Relaxed structures: Y3CuSiSe7

In Y3CuSiSe7, one Se atom in 14 (site 2 of 3) was replaced by Sb or I. All runs used one cell of 24 atoms, in which the atoms and the lattice relaxed.

Y3CuSiSe7 (P63), relaxed in r2SCAN:
{"group": "P6_3", "cell": {"a": 10.31, "c": 6.035}, "sites": [["Cu", "2a", 0, 0, 0.0515], ["Se", "2b", "1/3", "2/3", 0.7814], ["Se", "6c", 0.1002, 0.8402, 0.5345], ["Se", "6c", 0.1013, 0.523, 0.2553], ["Si", "2b", "1/3", "2/3", 0.4078], ["Y", "6c", 0.1345, 0.7779, 0.9982]]}

Y3CuSiSe7 (P63), relaxed in PBEsol:
{"group": "P6_3", "cell": {"a": 10.206, "c": 5.893}, "sites": [["Cu", "2a", 0, 0, 0.0377], ["Se", "2b", "1/3", "2/3", 0.797], ["Se", "6c", 0.0971, 0.8356, 0.5237], ["Se", "6c", 0.0986, 0.5192, 0.2586], ["Si", "2b", "1/3", "2/3", 0.415], ["Y", "6c", 0.1304, 0.775, 0.0028]]}

Y3CuSiSe7 (P63), relaxed in r2SCAN+rVV10:
{"group": "P6_3", "cell": {"a": 10.273, "c": 5.978}, "sites": [["Cu", "2a", 0, 0, 0.0464], ["Se", "2b", "1/3", "2/3", 0.786], ["Se", "6c", 0.0993, 0.8388, 0.5301], ["Se", "6c", 0.1003, 0.5221, 0.2574], ["Si", "2b", "1/3", "2/3", 0.4101], ["Y", "6c", 0.1334, 0.777, 0.9999]]}

Sb substituting for Se (site 2 of 3) in Y3CuSiSe7 (P63), 1 in 14, relaxed in r2SCAN:
24
Lattice="-0.0261 -0.0139 6.0374 10.3954 -0.0068 -0.0458 -5.2036 8.9924 0.0018" pbc="T T T"
Y 2.674 6.971 -0.015
Si 5.183 3 0.509
Se -0.013 6.033 1.27
Se 4.877 0.908 1.401
Se 7.133 3.732 1.435
Se 3.54 4.294 1.428
Cu 5.19 8.908 2.742
Se 3.334 7.485 2.834
Se -3.016 8.095 2.802
Sb -0.383 2.392 2.897
Y 7.279 1.086 3.047
Y 2.616 1.985 2.974
Y 5.69 5.748 2.97
Si -0.018 6.004 3.521
Se 5.192 2.987 4.292
Se 1.623 4.701 4.443
Se -1.983 5.281 4.465
Se 0.287 8.062 4.479
Cu -0.023 -0.008 5.745
Se 1.825 1.45 5.8
Se 5.512 6.648 5.802
Se 8.185 0.823 5.908
Y -0.541 3.215 5.966
Y -2.219 7.835 6.016

Sb substituting for Se (site 2 of 3) in Y3CuSiSe7 (P63), 1 in 14, relaxed in PBEsol:
24
Lattice="-0.0371 -0.0134 5.9249 10.2708 -0.0154 -0.0646 -5.1487 8.8781 0.0121" pbc="T T T"
Si 5.113 2.958 0.449
Se -0.021 5.965 1.165
Se 4.806 0.86 1.344
Se 7.075 3.665 1.396
Se 3.467 4.26 1.37
Cu 5.12 8.8 2.742
Se 3.287 7.35 2.835
Se -2.964 8 2.8
Y 2.565 1.962 2.874
Sb -0.403 2.397 2.884
Y 5.628 5.679 2.877
Y 7.187 1.037 2.961
Si -0.039 5.908 3.417
Se 5.125 2.943 4.12
Se 1.6 4.586 4.333
Se -2.01 5.207 4.382
Se 0.283 7.967 4.385
Cu -0.033 -0.008 5.706
Se 1.785 1.472 5.731
Se 5.455 6.537 5.737
Se 8.057 0.803 5.843
Y -0.573 3.194 5.882
Y 2.616 6.848 5.885
Y -2.212 7.763 5.882

Sb substituting for Se (site 2 of 3) in Y3CuSiSe7 (P63), 1 in 14, relaxed in r2SCAN+rVV10:
24
Lattice="-0.0274 -0.0167 5.9935 10.3562 -0.0227 -0.0479 -5.1978 8.9576 -0.0013" pbc="T T T"
Y 2.656 6.926 -0.027
Si 5.155 2.98 0.491
Se -0.022 6.011 1.234
Se 4.859 0.885 1.377
Se 7.104 3.709 1.414
Se 3.505 4.269 1.4
Cu 5.17 8.866 2.75
Se 3.315 7.439 2.834
Se -3.005 8.053 2.795
Y 2.601 1.963 2.935
Sb -0.387 2.389 2.88
Y 5.658 5.711 2.935
Y 7.249 1.066 3.017
Si -0.035 5.97 3.479
Se 5.167 2.962 4.235
Se 1.607 4.656 4.382
Se -1.995 5.249 4.428
Se 0.277 8.026 4.435
Cu -0.024 -0.009 5.734
Se 1.817 1.45 5.775
Se 5.483 6.6 5.777
Se 8.147 0.803 5.891
Y -0.553 3.21 5.93
Y -2.224 7.805 5.96

I substituting for Se (site 2 of 3) in Y3CuSiSe7 (P63), 1 in 14, spin-polarized, relaxed in r2SCAN:
24
Lattice="0.005 -0.0123 6.029 10.4695 0.0041 0.0086 -5.2313 8.9845 -0.0227" pbc="T T T"
Si 5.245 2.991 0.567
Se -0.002 6.013 1.277
Se 4.918 0.884 1.415
Se 7.203 3.728 1.488
Se 3.606 4.287 1.479
Cu 5.245 8.794 2.672
I -0.324 2.342 2.84
Se 3.343 7.489 2.832
Se -3.009 8.127 2.808
Y 7.265 1.048 3.049
Y 5.746 5.777 2.995
Y 2.783 1.987 3.078
Si 0.007 6.022 3.533
Se 5.279 3.001 4.332
Se -1.97 5.262 4.433
Se 1.646 4.712 4.471
Se 0.294 8.087 4.48
Cu 0.013 -0.003 5.786
Se 1.837 1.491 5.847
Se 5.582 6.654 5.839
Se 8.296 0.874 5.862
Y -0.547 3.287 5.931
Y 2.712 6.986 6.005
Y -2.235 7.841 5.985

I substituting for Se (site 2 of 3) in Y3CuSiSe7 (P63), 1 in 14, spin-polarized, relaxed in PBEsol:
24
Lattice="0.0031 -0.0064 5.8993 10.3472 0.0101 0.0053 -5.1649 8.8761 -0.012" pbc="T T T"
Si 5.184 2.958 0.513
Se 0.001 5.952 1.182
Se 4.843 0.848 1.366
Se 7.152 3.694 1.44
Se 3.549 4.274 1.426
Cu 5.186 8.709 2.688
I -0.351 2.331 2.832
Se 3.308 7.369 2.827
Se -2.945 8.044 2.81
Y 7.195 1.026 2.931
Y 5.699 5.724 2.912
Y 2.711 1.985 2.976
Si 0.008 5.948 3.438
Se 5.227 2.973 4.152
Se -1.98 5.197 4.336
Se 1.648 4.621 4.365
Se 0.312 8.015 4.386
Cu 0.009 0.007 5.722
Se 8.169 0.866 5.779
Se 1.812 1.515 5.784
Y -0.552 3.251 5.827
Se 5.547 6.573 5.769
Y -2.201 7.772 5.847
Y 2.7 6.887 5.865

I substituting for Se (site 2 of 3) in Y3CuSiSe7 (P63), 1 in 14, spin-polarized, relaxed in r2SCAN+rVV10:
24
Lattice="0.0034 -0.0096 5.9768 10.4252 0.0084 0.0059 -5.2053 8.9478 -0.0173" pbc="T T T"
Si 5.223 2.984 0.546
Se 0 5.993 1.247
Se 4.894 0.878 1.392
Se 7.183 3.725 1.46
Se 3.582 4.282 1.451
Cu 5.226 8.768 2.676
I -0.335 2.337 2.838
Se 3.333 7.451 2.833
Se -2.985 8.1 2.812
Y 7.241 1.046 3.003
Y 2.754 1.989 3.035
Y 5.73 5.759 2.96
Si 0.009 5.999 3.498
Se 5.258 2.996 4.267
Se 1.649 4.684 4.423
Se -1.969 5.237 4.389
Se 0.3 8.065 4.437
Cu 0.01 -0.001 5.76
Se 8.248 0.872 5.832
Se 1.827 1.498 5.822
Se 5.571 6.628 5.812
Y -0.549 3.275 5.889
Y -2.217 7.815 5.932
Y 2.706 6.95 5.95
